Trigonal K2SrPbSn2O7 from first principles

This crystal was modelled from K2Pb2Ge2O7 (P-3) by replacing 50% of the Pb by Sr in an ordered pattern, then replacing Ge by Sn.

Structure relaxed by r2SCAN in the program VASP. Also run on that structure: the hybrid HSE06 (VASP). Relaxed separately: PBEsol (GPAW).

Computing times, on virtual CPUs of a shared Intel Xeon server
Method | k-points | One run
r2SCAN (VASP) | 5×5×3 | not given
PBEsol (GPAW) | 5×5×3 | 4.4 min on 2 CPUs
LAK (VASP) | 5×5×3 | not given
HSE06 (VASP) | 3×3×2 | not given
HSE06+BSE (VASP) | 5×5×3 | not given
One run is the wall time to compute the 13-atom cell from scratch, at fixed geometry with those k-points, plus any analysis of its bands, orbitals and charges, which differs between methods. The time of a method with +BSE in its name includes its semilocal bands and screening, but not the run whose gap it borrows.

A machine-learned potential finds that this structure, once disturbed, distorts and gains at least 25 meV per atom. Spin-orbit coupling is left out of the properties listed below, though the crystal holds Pb. Optical values are for the mean permittivity over polarisations, from direct transitions, broadened by 0.1 eV or more, and lack excitons, local fields and phonons. They have a k-mesh of their own (8×8×4), which can leave them a few per cent off. For HSE06 they come from the transitions of r2SCAN, all moved by the difference between the direct gaps, which can jump by a few tenths of an eV where that gap changes its k-point or its bands. The onset of absorption is not the band gap. In tests on known crystals, it was typically 23% too low in PBEsol and 8% too low in r2SCAN, but 9% too high with the hybrid HSE06. In tests on transparent crystals, the index at 589 nm was typically 11% too high in PBEsol and 6% too high in r2SCAN, and 3 or 4% off with the hybrid HSE06.

Property | r2SCAN | HSE06 | PBEsol
Band gap (eV) | 3.24 | 4.24 | 2.83
Formation energy (eV/atom) | −1.796 | n/a | −1.656
Volume per atom (Å³) | 20.56 | n/a | 20.33
Onset of strong absorption (10 per μm), in eV | 3.44 | 4.42 | 3.00
Reflectance at 589 nm (%) | 10.1 | 8.3 | 12.7
Refractive index at 589 nm | 1.93 | 1.81 | 2.11

In r2SCAN the gap is indirect; the valence edge is mainly O p. The hybrid MN12-SX in the program VASP has no result, as it failed a test of convergence. Excitons were added by the Bethe-Salpeter equation (HSE06+BSE, in VASP), on PBEsol bands moved rigidly to the gap of HSE06. In tests, such excitons' binding energies lay up to 35% above those of published calculations. The ions are held still. In a polar crystal their screening weakens the real binding, at times severalfold if it is well under 1 eV. The equation's k-mesh and limited bands can put its refractive index 5% off, or 10% near the absorption edge. HSE06's gap is often 1 to 3 eV too narrow in a wide-gap crystal, and about 1 eV in a thin film, which puts the excitons too low by as much, and an index up to 15% too high. In HSE06+BSE, the lowest direct exciton's binding energy is 1.08 eV, the lowest bright exciton's energy is 3.31 eV, the onset of strong absorption is 3.22 eV and the mean refractive index at 589 nm is 2.04. The binding energy counts from the smallest direct gap, and that exciton is dark or weak.

At 0 K, the machine-learned potential SevenNet-0 finds it unstable, with imaginary vibration at the zone centre (down to 78i cm⁻¹).

The crystal is trigonal (P3). Its primitive cell in POSCAR format:
K2SrPbSn2O7
1.0
6.0726 0 0
-3.0363 5.259 0
0 0 8.3692
O K Sn Sr Pb
7 2 2 1 1
Direct
0 0 0.9963
0.0611 0.3369 0.7042
0.9294 0.6583 0.2911
0.6631 0.7242 0.7042
0.3417 0.2711 0.2911
0.2758 0.9389 0.7042
0.7289 0.0706 0.2911
0.3333 0.6667 0.4569
0.6667 0.3333 0.5654
0 0 0.2307
0 0 0.7548
0.3333 0.6667 0.8711
0.6667 0.3333 0.1391